Relaxed structures: VPt2Si3

Biaxial strain was applied to VPt2Si3 in the (001) plane. Positive strain is tensile. Indices refer to the conventional cell of the ordered crystal (Pmc21). The atoms and the rest of the lattice relaxed, so that the only stress is the imposed one.

VPt2Si3 (Pmc21), relaxed in r2SCAN (VASP):
{"group": "Pmc2_1", "cell": {"a": 3.475, "b": 9.093, "c": 5.427}, "sites": [["Pt", "2a", 0, 0.2928, 0.9999], ["Pt", "2b", 0.5, 0.0323, 0.9957], ["Si", "2a", 0, 0.1311, 0.3457], ["Si", "2b", 0.5, 0.2274, 0.6772], ["Si", "2b", 0.5, 0.4473, 0.1834], ["V", "2a", 0, 0.3954, 0.4994]]}

VPt2Si3 (Pmc21), relaxed in PBEsol (VASP):
{"group": "Pmc2_1", "cell": {"a": 3.469, "b": 9.041, "c": 5.395}, "sites": [["Pt", "2a", 0, 0.2937, 0.9977], ["Pt", "2b", 0.5, 0.035, 0.0007], ["Si", "2a", 0, 0.1298, 0.3442], ["Si", "2b", 0.5, 0.2275, 0.6767], ["Si", "2b", 0.5, 0.4475, 0.1837], ["V", "2a", 0, 0.3954, 0.4983]]}

VPt2Si3 (Pmc21), -2.4% biaxial strain in the (001) plane, relaxed in r2SCAN (VASP):
{"group": "Pmc2_1", "cell": {"a": 3.391, "b": 8.875, "c": 5.514}, "sites": [["Pt", "2a", 0, 0.2936, 0.9982], ["Pt", "2b", 0.5, 0.0344, 0.9973], ["Si", "2a", 0, 0.132, 0.3437], ["Si", "2b", 0.5, 0.2264, 0.674], ["Si", "2b", 0.5, 0.4504, 0.1898], ["V", "2a", 0, 0.3945, 0.4983]]}

VPt2Si3 (Pmc21), -2.4% biaxial strain in the (001) plane, relaxed in PBEsol (VASP):
{"group": "Pmc2_1", "cell": {"a": 3.385, "b": 8.825, "c": 5.49}, "sites": [["Pt", "2a", 0, 0.2947, 0.9956], ["Pt", "2b", 0.5, 0.0368, 0.0023], ["Si", "2a", 0, 0.1307, 0.342], ["Si", "2b", 0.5, 0.2261, 0.6737], ["Si", "2b", 0.5, 0.4505, 0.1904], ["V", "2a", 0, 0.3943, 0.4973]]}

VPt2Si3 (Pmc21), -1.2% biaxial strain in the (001) plane, relaxed in r2SCAN (VASP):
{"group": "Pmc2_1", "cell": {"a": 3.433, "b": 8.985, "c": 5.47}, "sites": [["Pt", "2a", 0, 0.2932, 0.9991], ["Pt", "2b", 0.5, 0.0334, 0.9965], ["Si", "2a", 0, 0.1316, 0.3447], ["Si", "2b", 0.5, 0.2269, 0.6756], ["Si", "2b", 0.5, 0.4489, 0.1866], ["V", "2a", 0, 0.3948, 0.4988]]}

VPt2Si3 (Pmc21), -1.2% biaxial strain in the (001) plane, relaxed in PBEsol (VASP):
{"group": "Pmc2_1", "cell": {"a": 3.427, "b": 8.933, "c": 5.441}, "sites": [["Pt", "2a", 0, 0.2941, 0.9967], ["Pt", "2b", 0.5, 0.0359, 0.0015], ["Si", "2a", 0, 0.1303, 0.3433], ["Si", "2b", 0.5, 0.2269, 0.6751], ["Si", "2b", 0.5, 0.449, 0.187], ["V", "2a", 0, 0.3948, 0.4977]]}

VPt2Si3 (Pmc21), +1.2% biaxial strain in the (001) plane, relaxed in r2SCAN (VASP):
{"group": "Pmc2_1", "cell": {"a": 3.516, "b": 9.203, "c": 5.388}, "sites": [["Pt", "2a", 0, 0.2927, 0.0007], ["Pt", "2b", 0.5, 0.0314, 0.9951], ["Si", "2a", 0, 0.1306, 0.3461], ["Si", "2b", 0.5, 0.2275, 0.679], ["Si", "2b", 0.5, 0.4461, 0.1804], ["V", "2a", 0, 0.3956, 0.5]]}

VPt2Si3 (Pmc21), +1.2% biaxial strain in the (001) plane, relaxed in PBEsol (VASP):
{"group": "Pmc2_1", "cell": {"a": 3.51, "b": 9.15, "c": 5.352}, "sites": [["Pt", "2a", 0, 0.2936, 0.9985], ["Pt", "2b", 0.5, 0.0343, 0.0001], ["Si", "2a", 0, 0.1291, 0.3448], ["Si", "2b", 0.5, 0.2278, 0.6783], ["Si", "2b", 0.5, 0.4462, 0.1806], ["V", "2a", 0, 0.3958, 0.499]]}

VPt2Si3 (Pmc21), +2.4% biaxial strain in the (001) plane, relaxed in r2SCAN (VASP):
{"group": "Pmc2_1", "cell": {"a": 3.558, "b": 9.312, "c": 5.35}, "sites": [["Pt", "2a", 0, 0.2928, 0.0013], ["Pt", "2b", 0.5, 0.0305, 0.9945], ["Si", "2a", 0, 0.13, 0.3461], ["Si", "2b", 0.5, 0.2275, 0.681], ["Si", "2b", 0.5, 0.4449, 0.1776], ["V", "2a", 0, 0.396, 0.5008]]}

VPt2Si3 (Pmc21), +2.4% biaxial strain in the (001) plane, relaxed in PBEsol (VASP):
{"group": "Pmc2_1", "cell": {"a": 3.552, "b": 9.259, "c": 5.311}, "sites": [["Pt", "2a", 0, 0.2936, 0.9994], ["Pt", "2b", 0.5, 0.0335, 0.9994], ["Si", "2a", 0, 0.1283, 0.3449], ["Si", "2b", 0.5, 0.2281, 0.6801], ["Si", "2b", 0.5, 0.4449, 0.1777], ["V", "2a", 0, 0.3963, 0.4998]]}

VPt2Si3 (Pmc21), +2.4% biaxial strain in the (001) plane, other dimensions held, relaxed in r2SCAN (VASP):
{"group": "Pmc2_1", "cell": {"a": 3.558, "b": 9.312, "c": 5.428}, "sites": [["Pt", "2a", 0, 0.2922, 0.0024], ["Pt", "2b", 0.5, 0.0295, 0.9912], ["Si", "2a", 0, 0.1305, 0.3458], ["Si", "2b", 0.5, 0.2275, 0.6821], ["Si", "2b", 0.5, 0.4446, 0.1786], ["V", "2a", 0, 0.3958, 0.5011]]}

VPt2Si3 (Pmc21), +2.4% biaxial strain in the (001) plane, other dimensions held, relaxed in PBEsol (VASP):
{"group": "Pmc2_1", "cell": {"a": 3.552, "b": 9.259, "c": 5.395}, "sites": [["Pt", "2a", 0, 0.2931, 0.0002], ["Pt", "2b", 0.5, 0.0326, 0.9968], ["Si", "2a", 0, 0.1287, 0.3441], ["Si", "2b", 0.5, 0.2279, 0.6815], ["Si", "2b", 0.5, 0.4447, 0.1787], ["V", "2a", 0, 0.396, 0.5]]}
